Relaxed structures: TaPt2S4Te2

Biaxial strain was applied to TaPt2S4Te2 in the (001) plane. Positive strain is tensile. Indices refer to the conventional cell of the ordered crystal (C2/m). The atoms and the rest of the lattice relaxed, so that the only stress is the imposed one.

TaPt2S4Te2 (C2/m), +1.5% biaxial strain in the (001) plane, relaxed in r2SCAN (VASP):
{"group": "C2/m", "cell": {"a": 18.949, "b": 3.673, "c": 6.278, "beta": 96.09}, "sites": [["Pt", "4i", 0.1713, 0, 0.0245], ["S", "4i", 0.1095, 0.5, 0.8247], ["S", "4i", 0.2347, 0.5, 0.202], ["Ta", "2b", 0, 0.5, 0], ["Te", "4i", 0.0667, 0, 0.2944]]}

TaPt2S4Te2 (C2/m), +1.5% biaxial strain in the (001) plane, relaxed in PBEsol (VASP):
{"group": "C2/m", "cell": {"a": 18.764, "b": 3.632, "c": 5.939, "beta": 95.21}, "sites": [["Pt", "4i", 0.1706, 0, 0.0253], ["S", "4i", 0.1107, 0.5, 0.8145], ["S", "4i", 0.2335, 0.5, 0.2122], ["Ta", "2b", 0, 0.5, 0], ["Te", "4i", 0.0649, 0, 0.3126]]}

TaPt2S4Te2 (C2/m), +3% biaxial strain in the (001) plane, relaxed in r2SCAN (VASP):
{"group": "C2/m", "cell": {"a": 19.229, "b": 3.728, "c": 6.183, "beta": 95.45}, "sites": [["Pt", "4i", 0.1715, 0, 0.0246], ["S", "4i", 0.11, 0.5, 0.8269], ["S", "4i", 0.2334, 0.5, 0.2011], ["Ta", "2b", 0, 0.5, 0], ["Te", "4i", 0.0657, 0, 0.2936]]}

TaPt2S4Te2 (C2/m), +3% biaxial strain in the (001) plane, relaxed in PBEsol (VASP):
{"group": "C2/m", "cell": {"a": 19.043, "b": 3.686, "c": 5.84, "beta": 94.71}, "sites": [["Pt", "4i", 0.171, 0, 0.0257], ["S", "4i", 0.1112, 0.5, 0.8173], ["S", "4i", 0.2324, 0.5, 0.2117], ["Ta", "2b", 0, 0.5, 0], ["Te", "4i", 0.0643, 0, 0.3122]]}

TaPt2S4Te2 (C2/m), +4.5% biaxial strain in the (001) plane, relaxed in r2SCAN (VASP):
{"group": "C2/m", "cell": {"a": 19.509, "b": 3.782, "c": 6.09, "beta": 95.11}, "sites": [["Pt", "4i", 0.1717, 0, 0.0246], ["S", "4i", 0.1102, 0.5, 0.8291], ["S", "4i", 0.2325, 0.5, 0.2005], ["Ta", "2b", 0, 0.5, 0], ["Te", "4i", 0.0652, 0, 0.293]]}

TaPt2S4Te2 (C2/m), +4.5% biaxial strain in the (001) plane, relaxed in PBEsol (VASP):
{"group": "C2/m", "cell": {"a": 19.322, "b": 3.739, "c": 5.745, "beta": 94.46}, "sites": [["Pt", "4i", 0.1714, 0, 0.0258], ["S", "4i", 0.1113, 0.5, 0.8201], ["S", "4i", 0.2316, 0.5, 0.2112], ["Ta", "2b", 0, 0.5, 0], ["Te", "4i", 0.0641, 0, 0.3116]]}

TaPt2S4Te2 (C2/m), +4.5% biaxial strain in the (001) plane, other dimensions held, relaxed in r2SCAN (VASP):
{"group": "C2/m", "cell": {"a": 19.517, "b": 3.782, "c": 6.401, "beta": 97.94}, "sites": [["Pt", "4i", 0.172, 0, 0.0233], ["S", "4i", 0.1073, 0.5, 0.8357], ["S", "4i", 0.2356, 0.5, 0.1911], ["Ta", "2b", 0, 0.5, 0], ["Te", "4i", 0.0697, 0, 0.2813]]}

TaPt2S4Te2 (C2/m), +4.5% biaxial strain in the (001) plane, other dimensions held, relaxed in PBEsol (VASP):
{"group": "C2/m", "cell": {"a": 19.318, "b": 3.739, "c": 6.04, "beta": 96.1}, "sites": [["Pt", "4i", 0.1714, 0, 0.0253], ["S", "4i", 0.1095, 0.5, 0.828], ["S", "4i", 0.2336, 0.5, 0.2003], ["Ta", "2b", 0, 0.5, 0], ["Te", "4i", 0.0664, 0, 0.2994]]}
